Crystal record: AuCu6In (P-6m2)

The starting structure is a calculated one from the Alexandria database (agm003771897).

We optimised the atoms and lattice with plane-wave r2SCAN in VASP, keeping the symmetry. We then ran RPA@r2SCAN (VASP) on the result. For comparison we relaxed it with the machine-learned potential PET-OMat-S.

Computing times, on virtual CPUs of a shared AMD EPYC server
Method | k-points | One run
r2SCAN (VASP) | 8×8×9 | not given
r2SCAN (GPAW) | 8×8×9 | 1.9 min on 8 CPUs
MGGAC (VASP) | 8×8×9 | not given
RPA@r2SCAN (VASP) | n/a | not given
PET-OMat-S | n/a | under 1 s on 1 CPU
One run is the wall time to compute the 8-atom cell from scratch, at fixed geometry with those k-points, plus any analysis of its bands, orbitals and charges, which differs between methods. The RPA's time for a cell covers about twenty starts of its program, on the primitive cell and several k-meshes, which count as one run.

The RPA's numerical error is about 5 meV per atom in a crystal with a clear gap and 15 in one without, or at times three times that, so it doesn't resolve smaller differences. The density of states is a broadened average over interpolated bands, and can be 20% or more from the value at the Fermi level itself.

Property | Method and value
Formation energy (eV/atom) | r2SCAN gives −0.023, RPA@r2SCAN gives −0.045, PET-OMat-S gives −0.011
Volume per atom (Å³) | r2SCAN gives 13.45, PET-OMat-S gives 13.81
Density of states at E_F (states/eV per atom) | r2SCAN gives 0.22

It has no band gap in r2SCAN.

At 0 K, PET-OMat-S finds almost no stiffness against one strain.

{"space_group": "P-6m2 (No. 187)", "abc_angstrom": [5.367, 5.367, 4.313], "angles": [90, 90, 120], "sites": [["Cu", "3j", 0.1756, 0.3513, 0], ["Cu", "3k", 0.0147, 0.5073, 0.5], ["In", "1b", 0, 0, 0.5], ["Au", "1e", 0.6667, 0.3333, 0]]}